Relaxed structures: Ti4Al3

In Ti4Al3, every Al atom was replaced by Mg, Ga or In. Each began in the structure of Ti4Al3, and the atoms and the lattice relaxed within its symmetry.

Ti4Al3 (P6/mmm), relaxed in SCAN (VASP):
{"group": "P6/mmm", "cell": {"a": 5.137, "c": 4.917}, "sites": [["Al", "3g", 0, 0.5, 0.5], ["Ti", "2c", "1/3", "2/3", 0], ["Ti", "2e", 0, 0, 0.2314]]}

Ti4Al3 (P6/mmm), relaxed in rMS-RPBEl (VASP):
{"group": "P6/mmm", "cell": {"a": 5.173, "c": 4.989}, "sites": [["Al", "3g", 0, 0.5, 0.5], ["Ti", "2c", "1/3", "2/3", 0], ["Ti", "2e", 0, 0, 0.2332]]}

Ti4Al3 (P6/mmm), relaxed in HSE12s+SOC (our DFT code):
{"group": "P6/mmm", "cell": {"a": 5.122, "c": 4.939}, "sites": [["Al", "3g", 0, 0.5, 0.5], ["Ti", "2c", "1/3", "2/3", 0], ["Ti", "2e", 0, 0, 0.2303]]}

Ti4Mg3 (P6/mmm), unstable to distortion according to a learned potential, relaxed in PBEsol (our DFT code):
{"group": "P6/mmm", "cell": {"a": 5.307, "c": 5.253}, "sites": [["Mg", "3g", 0, 0.5, 0.5], ["Ti", "2c", "1/3", "2/3", 0], ["Ti", "2e", 0, 0, 0.2072]]}

Ti4Mg3 (P6/mmm), unstable to distortion according to a learned potential, relaxed in LDA (VASP):
{"group": "P6/mmm", "cell": {"a": 5.252, "c": 5.187}, "sites": [["Mg", "3g", 0, 0.5, 0.5], ["Ti", "2c", "1/3", "2/3", 0], ["Ti", "2e", 0, 0, 0.2067]]}

Ti4Mg3 (P6/mmm), unstable to distortion according to a learned potential, relaxed in SCAN (VASP):
{"group": "P6/mmm", "cell": {"a": 5.339, "c": 5.273}, "sites": [["Mg", "3g", 0, 0.5, 0.5], ["Ti", "2c", "1/3", "2/3", 0], ["Ti", "2e", 0, 0, 0.2091]]}

Ti4Mg3 (P6/mmm), unstable to distortion according to a learned potential, relaxed in rMS-RPBEl (VASP):
{"group": "P6/mmm", "cell": {"a": 5.394, "c": 5.33}, "sites": [["Mg", "3g", 0, 0.5, 0.5], ["Ti", "2c", "1/3", "2/3", 0], ["Ti", "2e", 0, 0, 0.2179]]}

Ti4Mg3 (P6/mmm), unstable to distortion according to a learned potential, relaxed in HSE06 (our DFT code):
{"group": "P6/mmm", "cell": {"a": 5.301, "c": 5.318}, "sites": [["Mg", "3g", 0, 0.5, 0.5], ["Ti", "2c", "1/3", "2/3", 0], ["Ti", "2e", 0, 0, 0.1995]]}

Ti4Ga3 (P6/mmm), relaxed in LDA (VASP):
{"group": "P6/mmm", "cell": {"a": 5.021, "c": 4.737}, "sites": [["Ga", "3g", 0, 0.5, 0.5], ["Ti", "2c", "1/3", "2/3", 0], ["Ti", "2e", 0, 0, 0.2323]]}

Ti4Ga3 (P6/mmm), relaxed in SCAN (VASP):
{"group": "P6/mmm", "cell": {"a": 5.077, "c": 4.833}, "sites": [["Ga", "3g", 0, 0.5, 0.5], ["Ti", "2c", "1/3", "2/3", 0], ["Ti", "2e", 0, 0, 0.2329]]}

Ti4Ga3 (P6/mmm), relaxed in rMS-RPBEl (VASP):
{"group": "P6/mmm", "cell": {"a": 5.106, "c": 4.909}, "sites": [["Ga", "3g", 0, 0.5, 0.5], ["Ti", "2c", "1/3", "2/3", 0], ["Ti", "2e", 0, 0, 0.236]]}

Ti4In3 (P6/mmm), relaxed in LDA (VASP):
{"group": "P6/mmm", "cell": {"a": 5.445, "c": 4.902}, "sites": [["In", "3g", 0, 0.5, 0.5], ["Ti", "2c", "1/3", "2/3", 0], ["Ti", "2e", 0, 0, 0.2245]]}

Ti4In3 (P6/mmm), relaxed in SCAN (VASP):
{"group": "P6/mmm", "cell": {"a": 5.498, "c": 5.013}, "sites": [["In", "3g", 0, 0.5, 0.5], ["Ti", "2c", "1/3", "2/3", 0], ["Ti", "2e", 0, 0, 0.2295]]}

Ti4In3 (P6/mmm), relaxed in rMS-RPBEl (VASP):
{"group": "P6/mmm", "cell": {"a": 5.525, "c": 5.095}, "sites": [["In", "3g", 0, 0.5, 0.5], ["Ti", "2c", "1/3", "2/3", 0], ["Ti", "2e", 0, 0, 0.2303]]}

Ti4In3 (P6/mmm), relaxed in HSE12s+SOC (our DFT code):
{"group": "P6/mmm", "cell": {"a": 5.496, "c": 5.039}, "sites": [["In", "3g", 0, 0.5, 0.5], ["Ti", "2c", "1/3", "2/3", 0], ["Ti", "2e", 0, 0, 0.227]]}

Ti4Mg3 (P6/mmm), held on the lattice of Ti4Al3, relaxed in r2SCAN (our DFT code):
{"group": "P6/mmm", "cell": {"a": 5.148, "c": 4.932}, "sites": [["Mg", "3g", 0, 0.5, 0.5], ["Ti", "2c", "1/3", "2/3", 0], ["Ti", "2e", 0, 0, 0.2139]]}

Ti4Mg3 (P6/mmm), held on the lattice of Ti4Al3, relaxed in PBEsol (our DFT code):
{"group": "P6/mmm", "cell": {"a": 5.131, "c": 4.881}, "sites": [["Mg", "3g", 0, 0.5, 0.5], ["Ti", "2c", "1/3", "2/3", 0], ["Ti", "2e", 0, 0, 0.2157]]}

Ti4Mg3 (P6/mmm), held on the lattice of Ti4Al3, relaxed in LDA (VASP):
{"group": "P6/mmm", "cell": {"a": 5.095, "c": 4.819}, "sites": [["Mg", "3g", 0, 0.5, 0.5], ["Ti", "2c", "1/3", "2/3", 0], ["Ti", "2e", 0, 0, 0.2175]]}

Ti4Mg3 (P6/mmm), held on the lattice of Ti4Al3, relaxed in SCAN (VASP):
{"group": "P6/mmm", "cell": {"a": 5.137, "c": 4.917}, "sites": [["Mg", "3g", 0, 0.5, 0.5], ["Ti", "2c", "1/3", "2/3", 0], ["Ti", "2e", 0, 0, 0.2153]]}

Ti4Mg3 (P6/mmm), held on the lattice of Ti4Al3, relaxed in rMS-RPBEl (VASP):
{"group": "P6/mmm", "cell": {"a": 5.173, "c": 4.989}, "sites": [["Mg", "3g", 0, 0.5, 0.5], ["Ti", "2c", "1/3", "2/3", 0], ["Ti", "2e", 0, 0, 0.2191]]}

Ti4Mg3 (P6/mmm), held on the lattice of Ti4Al3, relaxed in HSE06 (our DFT code):
{"group": "P6/mmm", "cell": {"a": 5.132, "c": 4.933}, "sites": [["Mg", "3g", 0, 0.5, 0.5], ["Ti", "2c", "1/3", "2/3", 0], ["Ti", "2e", 0, 0, 0.207]]}
